Relaxed structures: LuNi4P2

Biaxial strain was applied to LuNi4P2 in the (100) plane. Positive strain is tensile. Indices refer to the conventional cell of the ordered crystal (P42/mnm). The atoms and the rest of the lattice relaxed, so that the only stress is the imposed one.

LuNi4P2 (P42/mnm), relaxed in r2SCAN:
{"group": "P4_2/mnm", "cell": {"a": 6.989, "c": 3.548}, "sites": [["Lu", "2b", 0, 0, 0.5], ["Ni", "8i", 0.0831, 0.3347, 0], ["P", "4g", 0.2206, 0.7794, 0]]}

LuNi4P2 (P42/mnm), -0.75% biaxial strain in the (100) plane, relaxed in PBEsol:
{"group": "Pnnm", "cell": {"a": 6.889, "b": 6.996, "c": 3.518}, "sites": [["Lu", "2b", 0, 0, 0.5], ["Ni", "4g", 0.084, 0.3358, 0], ["Ni", "4g", 0.1653, 0.5835, 0.5], ["P", "4g", 0.2207, 0.7802, 0]]}

LuNi4P2 (P42/mnm), -0.75% biaxial strain in the (100) plane, relaxed in r2SCAN:
{"group": "Pnnm", "cell": {"a": 6.937, "b": 7.045, "c": 3.521}, "sites": [["Lu", "2b", 0, 0, 0.5], ["Ni", "4g", 0.083, 0.3347, 0], ["Ni", "4g", 0.1662, 0.5823, 0.5], ["P", "4g", 0.2209, 0.7799, 0]]}

LuNi4P2 (P42/mnm), +0.75% biaxial strain in the (100) plane, relaxed in PBEsol:
{"group": "Pnnm", "cell": {"a": 6.886, "b": 6.993, "c": 3.572}, "sites": [["Lu", "2b", 0, 0, 0.5], ["Ni", "4g", 0.0847, 0.3365, 0], ["Ni", "4g", 0.1644, 0.5844, 0.5], ["P", "4g", 0.221, 0.7802, 0]]}

LuNi4P2 (P42/mnm), +0.75% biaxial strain in the (100) plane, relaxed in r2SCAN:
{"group": "Pnnm", "cell": {"a": 6.934, "b": 7.041, "c": 3.574}, "sites": [["Lu", "2b", 0, 0, 0.5], ["Ni", "4g", 0.0837, 0.3354, 0], ["Ni", "4g", 0.1654, 0.5832, 0.5], ["P", "4g", 0.2212, 0.78, 0]]}

LuNi4P2 (P42/mnm), +1.5% biaxial strain in the (100) plane, relaxed in PBEsol:
{"group": "Pnnm", "cell": {"a": 6.833, "b": 7.045, "c": 3.598}, "sites": [["Lu", "2b", 0, 0, 0.5], ["Ni", "4g", 0.085, 0.3372, 0], ["Ni", "4g", 0.1646, 0.5845, 0.5], ["P", "4g", 0.2219, 0.7809, 0]]}

LuNi4P2 (P42/mnm), +1.5% biaxial strain in the (100) plane, relaxed in r2SCAN:
{"group": "Pnnm", "cell": {"a": 6.881, "b": 7.094, "c": 3.601}, "sites": [["Lu", "2b", 0, 0, 0.5], ["Ni", "4g", 0.0841, 0.336, 0], ["Ni", "4g", 0.1655, 0.5833, 0.5], ["P", "4g", 0.222, 0.7807, 0]]}

LuNi4P2 (P42/mnm), +1.5% biaxial strain in the (100) plane, other dimensions held, relaxed in PBEsol:
{"group": "Pnnm", "cell": {"a": 6.941, "b": 7.045, "c": 3.598}, "sites": [["Lu", "2b", 0, 0, 0.5], ["Ni", "4g", 0.0844, 0.336, 0], ["Ni", "4g", 0.1648, 0.584, 0.5], ["P", "4g", 0.2213, 0.7799, 0]]}

LuNi4P2 (P42/mnm), +1.5% biaxial strain in the (100) plane, other dimensions held, relaxed in r2SCAN:
{"group": "Pnnm", "cell": {"a": 6.989, "b": 7.094, "c": 3.601}, "sites": [["Lu", "2b", 0, 0, 0.5], ["Ni", "4g", 0.0833, 0.3348, 0], ["Ni", "4g", 0.1659, 0.5828, 0.5], ["P", "4g", 0.2215, 0.7797, 0]]}
